Relaxed structures: Sc6CdIn

In Sc6CdIn, one In atom in 6 was replaced by Al, Zn or Hg. All runs used one cell of 48 atoms, in which the atoms and the lattice relaxed.

Sc6CdIn (P-6m2), relaxed in PBEsol:
{"group": "P-6m2", "cell": {"a": 6.327, "c": 5.125}, "sites": [["Cd", "1f", "2/3", "1/3", 0.5], ["In", "1a", 0, 0, 0], ["Sc", "3j", 0.5021, 0.0041, 0], ["Sc", "3k", 0.1641, 0.3283, 0.5]]}

Al substituting for In in Sc6CdIn (P-6m2), 1 in 6, relaxed in PBEsol:
{"group": "P-62m", "cell": {"a": 10.948, "c": 10.219}, "sites": [["Al", "1a", 0, 0, 0], ["Cd", "6i", 0, 0.3334, 0.2501], ["In", "1b", 0, 0, 0.5], ["In", "2c", "1/3", "2/3", 0], ["In", "2d", "1/3", "2/3", 0.5], ["Sc", "3f", 0, 0.4981, 0], ["Sc", "3g", 0, 0.4972, 0.5], ["Sc", "6i", 0, 0.8377, 0.2454], ["Sc", "6j", 0.1625, 0.33, 0], ["Sc", "6k", 0.1642, 0.3319, 0.5], ["Sc", "12l", 0.1693, 0.6672, 0.25]]}

Zn substituting for In in Sc6CdIn (P-6m2), 1 in 6, relaxed in PBEsol:
{"group": "P-62m", "cell": {"a": 10.938, "c": 10.216}, "sites": [["Cd", "6i", 0, 0.3336, 0.2502], ["In", "1b", 0, 0, 0.5], ["In", "2c", "1/3", "2/3", 0], ["In", "2d", "1/3", "2/3", 0.5], ["Sc", "3f", 0, 0.4982, 0], ["Sc", "3g", 0, 0.4969, 0.5], ["Sc", "6i", 0, 0.8382, 0.245], ["Sc", "6j", 0.1621, 0.33, 0], ["Sc", "6k", 0.1643, 0.3316, 0.5], ["Sc", "12l", 0.1692, 0.6677, 0.2499], ["Zn", "1a", 0, 0, 0]]}

Hg substituting for In in Sc6CdIn (P-6m2), 1 in 6, relaxed in PBEsol:
{"group": "P-62m", "cell": {"a": 10.947, "c": 10.24}, "sites": [["Cd", "6i", 0, 0.334, 0.2504], ["Hg", "1a", 0, 0, 0], ["In", "1b", 0, 0, 0.5], ["In", "2c", "1/3", "2/3", 0], ["In", "2d", "1/3", "2/3", 0.5], ["Sc", "3f", 0, 0.4985, 0], ["Sc", "3g", 0, 0.498, 0.5], ["Sc", "6i", 0, 0.8369, 0.2489], ["Sc", "6j", 0.1629, 0.3317, 0], ["Sc", "6k", 0.1644, 0.333, 0.5], ["Sc", "12l", 0.1692, 0.6674, 0.2498]]}
